Bi3AlS6 (R3m)

Bi3AlS6 was derived from Bi3InSe6 (R3m) by replacing In by Al, then replacing Se by S.

We optimised the atoms and lattice with plane-wave r2SCAN+D3(BJ) in our DFT code, keeping the symmetry. We then ran the hybrid HSE06+D3(BJ) (VASP) on the result. For comparison we relaxed it with rVV10 (our DFT code).

Computing times, on virtual CPUs of a shared AMD EPYC server
Method | k-points | One run
r2SCAN+D3(BJ) (our DFT code) | 7×7×7 | 2.4 min on 1 CPU
rVV10 (our DFT code) | 7×7×7 | 93 s on 1 CPU
r2SCAN+D4 (VASP) | 7×7×7 | not given
TASK (VASP) | 7×7×7 | not given
DD-RSH-CAM (VASP) | 4×4×4 | not given
HSE06+D3(BJ) (VASP) | 4×4×4 | not given
One run is the wall time to compute the 10-atom cell from scratch, at fixed geometry with those k-points, plus any analysis of its bands, orbitals and charges, which differs between methods. One run of DD-RSH-CAM (VASP) leaves out the run for its permittivity.

Spin-orbit coupling is left out of the properties listed below, though the crystal holds Bi. The formation energy's elemental references include the S8 molecule.

The crystal is trigonal, R3m (No. 160, hexagonal axes), with a = 3.856 Å, c = 55.935 Å. Its sites are S 3a (0, 0, 0.1979), 3a (0, 0, 0.2953), 3a (0, 0, 0.4083), 3a (0, 0, 0.6906), 3a (0, 0, 0.8029), 3a (0, 0, 0.9174); Al 3a (0, 0, 0.6014); Bi 3a (0, 0, 0.9972), 3a (0, 0, 0.1021), 3a (0, 0, 0.5043).

Property | Method and value
Band gap (eV) | r2SCAN+D3(BJ) gives 1.33, HSE06+D3(BJ) gives 1.58, rVV10 gives 0.83
Formation energy (eV/atom) | r2SCAN+D3(BJ) gives −0.612, rVV10 gives −0.589
Volume per atom (Å³) | r2SCAN+D3(BJ) gives 24.01, rVV10 gives 24.76
Harmonic-mean hole mass (m_e) | r2SCAN+D3(BJ) gives 0.78
Highest TO phonon at Γ (cm⁻¹) | r2SCAN+D3(BJ) gives 353, rVV10 gives 326

In r2SCAN+D3(BJ) the valence edge is mainly S p. LDA in the program VASP disagrees on the harmonic-mean hole mass, giving 1.10 m_e.

At 0 K, r2SCAN+D3(BJ) finds no imaginary vibration at the zone centre.